Relaxed structures: SnS

In a sheet of SnS, every Sn atom was replaced by Ge or Pb. Each began in the structure of SnS, and the atoms and the in-plane lattice relaxed within its symmetry.

A sheet of PbS, relaxed in PBE (VASP):
4
Lattice="4.2449 0 0 0 4.2449 0 0 0 15.9153" pbc="T T F"
Pb 1.061 3.98 6.551
S 3.184 1.857 6.672
S 1.061 3.98 9.243
Pb 3.184 1.857 9.364

A sheet of PbS, held on the lattice of SnS, relaxed in PBE (VASP):
4
Lattice="4.0812 0 0 0 4.2978 0 0 0 15.6733" pbc="T T F"
Pb 1.02 4.026 6.407
S 3.061 1.883 6.566
S 1.02 4.032 9.107
Pb 3.061 1.877 9.266
